Relaxed structures: Mn3Fe5

Films of Mn3Fe5 with (11-20) faces were cut to different thicknesses. Each has the bulk's composition, and bare surfaces. Indices refer to the conventional cell of the ordered crystal (R-3m). On the cubic axes of the simpler crystal in which Mn and Fe aren't told apart, (11-20) is of the type {110}. The in-plane lattice was held at the bulk's, and all atoms relaxed.

The (11-20) surface of Mn3Fe5 (R-3m), 3.6 Å film, not the ground state, relaxed in PBEsol (doubtful):
24
Lattice="15.8996 -0.0002 0 -0.3687 4.1775 0 0 0 15.4211" pbc="T T F"
Fe 7.95 0 6.611
Fe 3.942 1.07 6.613
Fe 9.758 1.552 6.612
Fe 5.773 2.625 6.612
Fe 11.589 3.107 6.613
Mn 13.821 0.473 6.685
Mn -0.184 2.089 6.703
Mn 1.71 3.704 6.685
Mn 0 0 7.711
Fe 5.962 0.524 7.711
Fe 11.724 0.973 7.711
Mn 1.98 1.641 7.711
Fe 7.765 2.089 7.711
Mn 13.55 2.536 7.711
Fe 3.807 3.204 7.711
Fe 9.569 3.653 7.711
Mn 13.821 0.473 8.736
Mn -0.184 2.089 8.718
Mn 1.71 3.704 8.736
Fe 7.95 0 8.81
Fe 3.942 1.07 8.808
Fe 9.758 1.552 8.809
Fe 5.773 2.625 8.809
Fe 11.589 3.107 8.808

The (11-20) surface of Mn3Fe5 (R-3m), 4.8 Å film, spin-polarized, relaxed in PBEsol (doubtful):
32
Lattice="15.8996 -0.0002 0 -0.3687 4.1775 0 0 0 16.6317" pbc="T T F"
Fe 7.95 0 6.262
Fe 9.76 1.741 6.33
Fe 5.771 2.436 6.33
Fe 4.073 0.736 6.501
Fe 11.458 3.441 6.501
Mn 13.833 0.595 6.558
Mn -0.184 2.089 6.556
Mn 1.698 3.582 6.558
Fe 6.043 0.281 7.639
Mn 1.904 1.452 7.625
Fe 7.765 2.089 7.565
Mn 13.627 2.725 7.625
Fe 9.488 3.896 7.639
Mn 0 0 7.651
Fe 11.753 1.343 7.679
Fe 3.778 2.834 7.679
Mn 13.811 0.636 9.007
Fe 3.963 0.746 8.952
Fe 9.672 1.807 8.993
Mn -0.184 2.089 8.98
Fe 5.859 2.37 8.993
Fe 11.568 3.432 8.952
Mn 1.719 3.541 9.007
Fe 7.95 0 9.066
Mn 0 0 10.076
Fe 11.642 1.353 10.13
Mn 1.883 1.493 10.073
Mn 13.648 2.684 10.073
Fe 3.889 2.825 10.13
Fe 5.955 0.347 10.302
Fe 9.576 3.83 10.302
Fe 7.765 2.089 10.37

The (11-20) surface of Mn3Fe5 (R-3m), 6.1 Å film, spin-polarized, relaxed in PBEsol (doubtful):
40
Lattice="15.8996 -0.0002 0 -0.3687 4.1775 0 0 0 17.8423" pbc="T T F"
Fe 7.95 0 6.507
Mn 13.803 0.408 6.489
Mn -0.184 2.089 6.472
Mn 1.728 3.769 6.489
Fe 3.929 1.147 6.582
Fe 9.74 1.506 6.594
Fe 5.791 2.671 6.594
Fe 11.602 3.03 6.582
Mn 0 0 7.617
Fe 5.94 0.548 7.714
Fe 11.815 0.949 7.734
Mn 1.885 1.676 7.66
Fe 7.765 2.089 7.7
Mn 13.646 2.501 7.66
Fe 3.716 3.228 7.734
Fe 9.591 3.629 7.714
Fe 7.95 0 8.921
Mn 13.865 0.421 8.921
Fe 3.902 1.134 8.921
Fe 9.807 1.561 8.921
Mn -0.184 2.089 8.921
Fe 5.724 2.616 8.921
Fe 11.629 3.044 8.921
Mn 1.666 3.757 8.921
Fe 5.94 0.548 10.129
Fe 11.815 0.949 10.108
Fe 7.765 2.089 10.142
Fe 3.716 3.228 10.108
Fe 9.591 3.629 10.129
Mn 0 0 10.225
Mn 1.885 1.676 10.182
Mn 13.646 2.501 10.182
Fe 9.74 1.506 11.248
Fe 5.791 2.671 11.248
Fe 7.95 0 11.335
Fe 3.929 1.147 11.26
Fe 11.602 3.03 11.26
Mn 13.803 0.408 11.353
Mn -0.184 2.089 11.37
Mn 1.728 3.769 11.353
